Relaxed structures: Cu2HgGeS4

One point defect at a time was put into strained Cu2HgGeS4: S vacancy; Hg vacancy; Ge-on-Hg antisite. The perfect cell has 32 atoms. Its lattice was held, and the atoms relaxed.

A neutral S vacancy in Cu2HgGeS4 (I-42m), under +1.5% of biaxial strain in the (001) plane, 32-atom cell, relaxed in PBEsol:
31
Lattice="-5.5387 -5.5387 0 -5.5387 5.5387 0 -5.5387 0 -10.2456" pbc="T T T"
Ge -8.336 -2.741 -10.225
S -7.085 1.547 -8.91
S -9.586 4.048 -8.874
S -9.607 -1.471 -8.832
S -12.594 1.516 -8.809
Cu -11.16 -2.724 -7.657
Cu -13.789 -0.062 -7.658
Cu -8.353 0.083 -7.657
Cu -11.016 2.712 -7.658
S -9.834 -4.286 -6.628
S -6.791 -1.243 -6.628
S -12.438 -1.36 -6.378
S -9.717 1.361 -6.378
Ge -11.101 0.024 -5.254
Hg -8.264 -2.813 -5.243
Ge -5.562 0.024 -5.193
Hg -7.364 1.826 -4.238
S -9.813 -1.264 -3.862
S -4.29 -1.248 -3.899
S -6.797 -4.28 -3.764
Cu -5.584 -2.647 -2.723
Cu -2.891 0.045 -2.723
Cu -8.622 -0.073 -2.403
Cu -5.466 3.084 -2.403
S -7.086 -1.437 -1.479
S -4.101 1.547 -1.479
S -9.645 1.628 -1.456
S -7.166 4.107 -1.456
Ge -8.348 -2.73 -0.07
Hg -5.554 -5.524 -0.023
Hg -5.556 0.017 -0.011

A neutral Hg vacancy in Cu2HgGeS4 (I-42m), under +1.5% of biaxial strain in the (001) plane, 32-atom cell, relaxed in PBEsol:
{"group": "I-4m2", "cell": {"a": 7.833, "c": 20.491}, "sites": [["Cu", "16j", 0.2419, 0.249, 0.1212], ["Ge", "4e", 0, 0, 0.2515], ["Ge", "4f", 0, 0.5, 0.0046], ["Hg", "2b", 0, 0, 0.5], ["Hg", "2c", 0, 0.5, 0.25], ["Hg", "2d", 0, 0.5, 0.75], ["S", "8i", 0, 0.2267, 0.8187], ["S", "8i", 0, 0.23, 0.321], ["S", "8i", 0, 0.2583, 0.0616], ["S", "8i", 0, 0.2749, 0.5679]]}

A neutral Ge-on-Hg antisite in Cu2HgGeS4 (I-42m), under +1.5% of biaxial strain in the (001) plane, 32-atom cell, relaxed in PBEsol:
{"group": "I-4m2", "cell": {"a": 7.833, "c": 20.491}, "sites": [["Cu", "16j", 0.2484, 0.2498, 0.8755], ["Ge", "2a", 0, 0, 0], ["Ge", "4e", 0, 0, 0.2505], ["Ge", "4f", 0, 0.5, 0.0003], ["Hg", "2b", 0, 0, 0.5], ["Hg", "2c", 0, 0.5, 0.25], ["Hg", "2d", 0, 0.5, 0.75], ["S", "8i", 0, 0.2271, 0.8184], ["S", "8i", 0, 0.2273, 0.3189], ["S", "8i", 0, 0.273, 0.5684], ["S", "8i", 0, 0.2759, 0.0693]]}
